Crystal record: Tl2GeCl3I3 (R3m)

Tl2GeCl3I3 was built from Tl2SnCl3I3 (R3m; itself made from Tl2TeCl6 by substitution) by replacing Sn by Ge.

rev-vdW-DF2: plane-wave DFT (VASP), gave the structure

Computing times, on virtual CPUs of a shared server
Method | k-points | One run
rev-vdW-DF2 (VASP) | 4×4×4 | 2.7 min on 2 CPUs
r2SCAN+rVV10 (VASP) | 4×4×4 | 9.5 min on 1 CPU
One run is the wall time to compute the 9-atom cell from scratch, at fixed geometry with those k-points, plus any analysis of its bands, orbitals and charges, which differs between methods.

A machine-learned potential finds that this structure, once disturbed, distorts and gains at least 12 meV per atom. The formation energy's elemental references include the I2 molecule.

data_Tl2GeCl3I3
_symmetry_space_group_name_H-M 'R3m'
_symmetry_Int_Tables_number 160
_cell_length_a 7.603
_cell_length_b 7.603
_cell_length_c 17.536
_cell_angle_alpha 90
_cell_angle_beta 90
_cell_angle_gamma 120
loop_
_atom_site_label
_atom_site_fract_x
_atom_site_fract_y
_atom_site_fract_z
Cl1 0.5206 0.0412 0.2493
Ge1 0 0 0.9914
I1 0.1694 0.3389 0.084
Tl1 0 0 0.2503
Tl2 0 0 0.7583

Ge has 3 Cl at 2.33 and 3 I at 2.76 Å.

Method | Formation energy (eV/atom) | Volume per atom (Å³)
rev-vdW-DF2 | −0.833 | 32.52

It has no band gap in rev-vdW-DF2.